Relaxed structures: CuZnS2

In CuZnS2, every Zn atom was replaced by Mg or Cd. Each began in the structure of CuZnS2, and the atoms and the lattice relaxed within its symmetry.

CuCdS2 (P-4m2), held on the lattice of CuZnS2, relaxed in PBE (GPAW):
{"group": "P-4m2", "cell": {"a": 3.737, "c": 5.448}, "sites": [["Cd", "1a", 0, 0, 0], ["Cu", "1c", 0.5, 0.5, 0.5], ["S", "2g", 0, 0.5, 0.7143]]}
